Relaxed structures: Al5P3As2

In Al5P3As2, every Al atom was replaced by Ga or In. Each began in the structure of Al5P3As2, and the atoms and the lattice relaxed within its symmetry.

Ga5P3As2 (R3m), held on the lattice of Al5P3As2, relaxed in PBE:
{"group": "R3m", "cell": {"a": 3.956, "c": 48.457}, "sites": [["As", "3a", 0, 0, 0.1497], ["As", "3a", 0, 0, 0.9505], ["Ga", "3a", 0, 0, 0.0016], ["Ga", "3a", 0, 0, 0.2008], ["Ga", "3a", 0, 0, 0.4], ["Ga", "3a", 0, 0, 0.5991], ["Ga", "3a", 0, 0, 0.7984], ["P", "3a", 0, 0, 0.3507], ["P", "3a", 0, 0, 0.55], ["P", "3a", 0, 0, 0.7492]]}
